Relaxed structures: KMgNiO6I

Films of KMgNiO6I with (11-20) faces were cut to different thicknesses. Each has the bulk's composition, and bare surfaces. Indices refer to the conventional cell of the ordered crystal (P312). The in-plane lattice was held at the bulk's, and all atoms relaxed.

KMgNiO6I (P312), spin-polarized, relaxed in r2SCAN (VASP):
{"group": "P312", "cell": {"a": 5.184, "c": 6.461}, "sites": [["I", "1f", "2/3", "1/3", 0.5], ["K", "1a", 0, 0, 0], ["Mg", "1b", 0, 0, 0.5], ["Ni", "1d", "1/3", "2/3", 0.5], ["O", "6l", 0.3601, 0.0272, 0.6594]]}

KMgNiO6I (P312), spin-polarized, relaxed in PBEsol (Quantum ESPRESSO):
{"group": "P312", "cell": {"a": 5.188, "c": 6.447}, "sites": [["I", "1f", "2/3", "1/3", 0.5], ["K", "1a", 0, 0, 0], ["Mg", "1b", 0, 0, 0.5], ["Ni", "1d", "1/3", "2/3", 0.5], ["O", "6l", 0.3574, 0.0206, 0.6613]]}

The (11-20) surface of KMgNiO6I (P312), 5.2 Å film, spin-polarized, relaxed in r2SCAN (VASP):
20
Lattice="6.4603 0 0 0 8.9783 0 0 0 17.5586" pbc="T T F"
O 4.684 6.101 6.89
O 4.572 2.768 7.015
O 4.671 0.04 7.123
I 3.466 7.481 7.215
Mg 3.628 4.466 7.566
Ni 3.624 1.489 7.746
O 2.242 5.988 7.911
O 2.363 0.193 8.034
O 2.511 2.912 8.438
K 0.102 4.474 8.392
O 3.949 7.401 9.12
K 6.358 8.963 9.167
O 4.098 4.682 9.525
O 4.218 1.499 9.647
Ni 2.836 5.978 9.812
Mg 2.832 8.955 9.992
I 2.994 2.992 10.343
O 1.789 4.529 10.436
O 1.888 7.257 10.543
O 1.777 1.612 10.668

The (11-20) surface of KMgNiO6I (P312), 5.2 Å film, spin-polarized, relaxed in PBEsol (Quantum ESPRESSO):
20
Lattice="6.4551 0 0 0 8.9888 0 0 0 17.5586" pbc="T T F"
O 4.691 6.102 6.869
O 4.551 2.766 7.002
O 4.684 0.059 7.139
I 3.464 7.492 7.21
Mg 3.619 4.464 7.544
Ni 3.629 1.49 7.756
O 2.227 5.995 7.897
O 2.365 0.187 8.037
O 2.503 2.892 8.422
K 0.094 4.51 8.396
O 3.952 7.386 9.137
K 6.361 0.015 9.162
O 4.09 4.682 9.522
O 4.228 1.5 9.661
Ni 2.826 5.984 9.802
Mg 2.837 8.958 10.015
I 2.991 2.998 10.348
O 1.771 4.553 10.419
O 1.904 7.26 10.557
O 1.764 1.607 10.69

The (11-20) surface of KMgNiO6I (P312), 10.4 Å film, spin-polarized, relaxed in r2SCAN (VASP):
40
Lattice="6.4603 0 0 0 8.9783 0 0 0 22.7412" pbc="T T F"
O 5.391 2.749 7.091
O 5.485 6.085 7.117
O 5.422 8.944 7.146
I 4.244 7.456 7.43
Ni 4.331 1.471 7.625
Mg 4.482 4.405 7.691
O 3.191 0.162 8.208
O 3.117 5.859 8.271
K 0.923 4.41 8.362
O 3.246 2.847 8.454
K 0.693 0.333 9.095
O 4.715 7.39 9.345
O 4.984 4.369 9.739
O 5.028 1.611 10.047
Ni 3.612 5.978 10.039
Mg 3.74 0.026 10.151
I 3.841 2.984 10.285
O 2.558 4.41 10.528
O 2.282 7.611 10.624
O 2.505 1.705 10.799
O 3.955 6.194 11.942
O 4.178 3.122 12.117
O 3.903 8.9 12.213
I 2.619 7.473 12.456
Mg 2.72 4.515 12.59
Ni 2.849 1.488 12.703
O 1.433 6.1 12.694
O 1.476 8.859 13.002
O 1.745 2.9 13.396
K 5.768 4.822 13.646
O 3.215 7.336 14.287
K 5.537 8.9 14.379
O 3.343 1.37 14.47
O 3.269 4.651 14.533
Ni 2.129 5.96 15.116
Mg 1.978 8.894 15.051
I 2.216 2.967 15.311
O 0.975 1.595 15.624
O 1.038 4.455 15.595
O 1.069 7.238 15.65

The (11-20) surface of KMgNiO6I (P312), 10.4 Å film, spin-polarized, relaxed in PBEsol (Quantum ESPRESSO) (doubtful):
40
Lattice="6.4551 0 0 0 8.9888 0 0 0 22.7412" pbc="T T F"
O 5.535 6.072 7.095
O 5.475 2.717 7.165
O 5.457 8.965 7.153
I 4.274 7.445 7.427
Ni 4.372 1.45 7.644
Mg 4.523 4.391 7.697
O 3.227 0.164 8.203
O 3.152 5.85 8.259
O 3.284 2.818 8.433
K 0.966 4.474 8.384
K 0.751 0.457 9.028
O 4.739 7.367 9.373
O 5.024 4.394 9.757
Ni 3.629 5.974 10.034
O 5.086 1.6 10.107
Mg 3.778 0.017 10.159
I 3.874 2.979 10.305
O 2.571 4.439 10.506
O 2.28 7.627 10.578
O 2.503 1.699 10.815
O 3.952 6.194 11.927
O 4.175 3.133 12.163
O 3.884 8.934 12.235
I 2.581 7.474 12.436
Mg 2.677 4.511 12.582
O 1.369 6.095 12.634
Ni 2.826 1.48 12.708
O 1.431 8.888 12.984
O 1.716 2.873 13.368
K 5.704 4.951 13.713
O 3.171 7.313 14.308
K 5.489 8.969 14.357
O 3.303 1.355 14.482
O 3.229 4.659 14.538
Mg 1.932 8.885 15.044
Ni 2.083 5.944 15.097
I 2.181 2.95 15.314
O 0.92 1.578 15.646
O 0.998 4.471 15.588
O 0.981 7.211 15.576
